Relaxed structures: BaMgH4

In BaMgH4, one Mg atom in 8 was replaced by Ga or Bi. All runs used one cell of 48 atoms, in which the atoms and the lattice relaxed.

BaMgH4 (Cmcm), relaxed in r2SCAN:
{"group": "Cmcm", "cell": {"a": 4.17, "b": 13.682, "c": 5.679}, "sites": [["Ba", "4c", 0, 0.3629, 0.25], ["H", "4a", 0, 0, 0], ["H", "4c", 0, 0.4164, 0.75], ["H", "8f", 0, 0.1891, 0.0083], ["Mg", "4c", 0, 0.0961, 0.25]]}

Ga substituting for Mg in BaMgH4 (Cmcm), 1 in 8, relaxed in r2SCAN:
48
Lattice="-2.05 6.8227 -5.6556 2.05 -6.8227 -5.6556 -6.3643 -6.8882 0" pbc="T T T"
Ba -4.189 -4.997 -9.855
Mg 0.008 -1.311 -9.893
H -2.126 -1.134 -9.887
H -6.306 -6.904 -8.469
H -2.321 -6.843 -8.536
H -6.356 -4.315 -8.458
H -4.221 -2.64 -8.515
H 0.026 -2.596 -8.512
H -2.13 -4.258 -8.431
Ba -4.262 -8.674 -7.07
H -0.272 -5.855 -7.07
H -4.257 -5.679 -7.07
Mg -6.369 -5.578 -7.07
Mg -2.189 -5.564 -7.07
Ba -6.326 -1.953 -7.07
Ba -2.117 -1.916 -7.07
H -2.06 1.026 -7.07
Mg -4.008 1.275 -7.07
H -4.18 -11.117 -5.79
H -6.306 -6.904 -5.671
H 2.015 -6.716 -5.687
H -6.356 -4.315 -5.681
H -2.13 -4.258 -5.709
H -4.324 -0.065 -5.714
H -4.131 2.521 -5.687
H -2.171 -9.443 -5.606
H -2.321 -6.843 -5.603
H -4.221 -2.64 -5.624
H 0.026 -2.596 -5.628
H -2.076 4.262 -5.616
Ba 0.039 -4.971 -4.396
Ba -4.189 -4.997 -4.284
Mg -4.243 -1.355 -4.262
H -6.338 -1.211 -4.277
H -2.126 -1.134 -4.252
Mg -2.193 -8.178 -4.222
H -4.288 -8.034 -4.206
Mg 0.008 -1.311 -4.246
Ba -2.011 1.852 -4.088
H -4.221 -2.621 -2.877
H -0.026 -2.561 -2.868
H -2.274 -6.888 -2.77
H -2.081 -4.302 -2.797
H -0.035 0.106 -2.796
H -6.23 -4.294 -2.694
H -4.475 -5.659 -1.414
Ga -6.186 -5.48 -1.414
Ba -2.128 -1.894 -1.414

Ga substituting for Mg in BaMgH4 (Cmcm), 1 in 8, relaxed in PBEsol (doubtful: this method may have relaxed the cell to another structure than the given one):
48
Lattice="-2.0223 6.6937 -5.6074 2.0223 -6.6937 -5.6074 -6.1815 -6.7289 0" pbc="T T T"
Ba -4.105 -4.923 -9.81
Mg -0.012 -1.348 -9.812
H -2.062 -1.156 -9.808
H -6.164 -6.72 -8.416
H -6.171 -4.138 -8.42
H -2.057 -4.127 -8.407
H -4.121 -2.619 -8.403
H 0.024 -2.596 -8.409
Ba -4.142 -8.454 -7.009
H -4.114 -5.594 -7.009
H 0.06 -5.526 -7.009
Mg -6.178 -5.379 -7.009
Mg -2.074 -5.377 -7.009
Ba -6.176 -1.814 -7.009
Ba -2.067 -1.817 -7.009
H -2.04 1.097 -7.009
Mg -4.045 1.327 -7.009
H -4.12 -10.871 -5.719
H -2.125 -9.32 -5.596
H -6.164 -6.72 -5.603
H -2.066 -6.727 -5.61
H -6.171 -4.138 -5.599
H -2.057 -4.127 -5.612
H -4.121 -2.619 -5.616
H 0.024 -2.596 -5.609
H -4.154 -0.025 -5.621
H -4.073 2.565 -5.601
H -2.041 4.109 -5.605
Mg -2.094 -8.067 -4.197
H -4.145 -7.832 -4.192
Ba -4.105 -4.923 -4.208
Ba 0.014 -4.916 -4.245
Mg -4.116 -1.373 -4.214
Mg -0.012 -1.348 -4.207
H -2.062 -1.156 -4.211
H -6.167 -1.139 -4.22
Ba -2.008 1.778 -4.166
H -2.131 -6.719 -2.79
H -2.051 -4.129 -2.81
H -4.147 -2.626 -2.815
H -0.019 -2.585 -2.806
H -4.089 -0.033 -2.801
H -6.142 -4.177 -2.692
H -0.035 0.047 -2.748
H -4.266 -5.513 -1.402
Ga -6.142 -5.358 -1.402
Ba -2.092 -1.839 -1.402
H -0.035 0.047 -0.056

Bi substituting for Mg in BaMgH4 (Cmcm), 1 in 8, spin-polarized, relaxed in r2SCAN:
48
Lattice="-2.1316 6.8179 -5.7626 2.1316 -6.8179 -5.7626 -6.4985 -6.8482 0" pbc="T T T"
H -6.535 -6.394 -10.791
Ba -4.265 -4.989 -10.066
H -2.183 -1.163 -10.147
Mg 0.001 -1.255 -10.039
H 0.037 -2.657 -8.763
H -2.535 -6.852 -8.685
H -4.291 -2.606 -8.695
H -4.07 0.012 -8.716
H -6.503 -4.336 -8.622
H -2.176 -4.285 -8.578
H 0.015 -0.218 -8.415
Ba -4.382 -8.56 -7.203
H -0.485 -6.085 -7.203
H -4.395 -5.655 -7.203
Mg -6.507 -5.597 -7.203
Mg -2.301 -5.584 -7.203
Ba -6.397 -1.96 -7.203
Ba -2.105 -1.923 -7.203
Mg -4.183 1.249 -7.203
H -2.115 1.172 -7.203
H 0.015 -0.218 -5.991
H -4.245 -10.981 -5.916
H -6.503 -4.336 -5.784
H -2.176 -4.285 -5.829
H -4.26 2.567 -5.828
H -2.136 4.479 -5.804
H -2.246 -9.429 -5.702
H -2.535 -6.852 -5.721
H -4.291 -2.606 -5.712
H -4.07 0.012 -5.691
H 0.037 -2.657 -5.644
Mg 0.001 -1.255 -4.367
H -6.475 -1.163 -4.408
Ba -2.2 1.856 -4.355
Mg -2.192 -8.147 -4.32
Ba -4.265 -4.989 -4.34
Ba -0.069 -4.962 -4.289
Mg -4.324 -1.329 -4.324
H -2.183 -1.163 -4.259
H -4.344 -7.981 -4.236
H -6.535 -6.394 -3.615
H -4.378 -2.611 -2.942
H -2.128 -4.251 -2.815
H -0.004 -2.339 -2.84
H -6.377 -4.163 -2.728
H -3.924 -5.913 -1.441
Bi -6.521 -5.594 -1.441
Ba -2.257 -1.965 -1.441

Bi substituting for Mg in BaMgH4 (Cmcm), 1 in 8, spin-polarized, relaxed in PBEsol:
48
Lattice="-2.0839 6.6842 -5.6959 2.0839 -6.6842 -5.6959 -6.4156 -6.7334 0" pbc="T T T"
H -6.458 -6.278 -10.668
Ba -4.204 -4.94 -9.952
H -2.154 -1.153 -10.019
Mg -0.003 -1.269 -9.936
H -2.51 -6.748 -8.568
H -6.405 -4.216 -8.558
H -4.222 -2.61 -8.556
H 0.039 -2.642 -8.625
H -4.055 0.015 -8.617
H -2.136 -4.168 -8.508
H -0.004 -0.21 -8.32
Ba -4.333 -8.416 -7.12
H -0.451 -5.971 -7.12
H -4.336 -5.553 -7.12
Mg -6.412 -5.458 -7.12
Mg -2.268 -5.451 -7.12
Ba -6.298 -1.889 -7.12
Ba -2.066 -1.857 -7.12
H -2.091 1.16 -7.12
Mg -4.136 1.267 -7.12
H -0.004 -0.21 -5.919
H -4.143 -10.758 -5.803
H -2.095 4.325 -5.768
H -2.237 -9.31 -5.664
H -2.51 -6.748 -5.672
H -6.405 -4.216 -5.682
H -2.136 -4.168 -5.732
H -4.222 -2.61 -5.684
H -4.203 2.559 -5.727
H 0.039 -2.642 -5.614
H -4.055 0.015 -5.623
H -6.381 -1.167 -4.353
Mg -2.177 -8.041 -4.27
Ba -4.204 -4.94 -4.287
Mg -4.261 -1.357 -4.274
Mg -0.003 -1.269 -4.304
Ba -2.158 1.802 -4.314
H -4.297 -7.852 -4.191
Ba -0.074 -4.883 -4.23
H -2.154 -1.153 -4.221
H -6.458 -6.278 -3.572
H -4.321 -2.625 -2.879
H -2.119 -4.125 -2.817
H -0.011 -2.359 -2.776
H -6.227 -4.074 -2.74
H -3.95 -5.727 -1.424
Bi -6.454 -5.5 -1.424
Ba -2.249 -1.908 -1.424
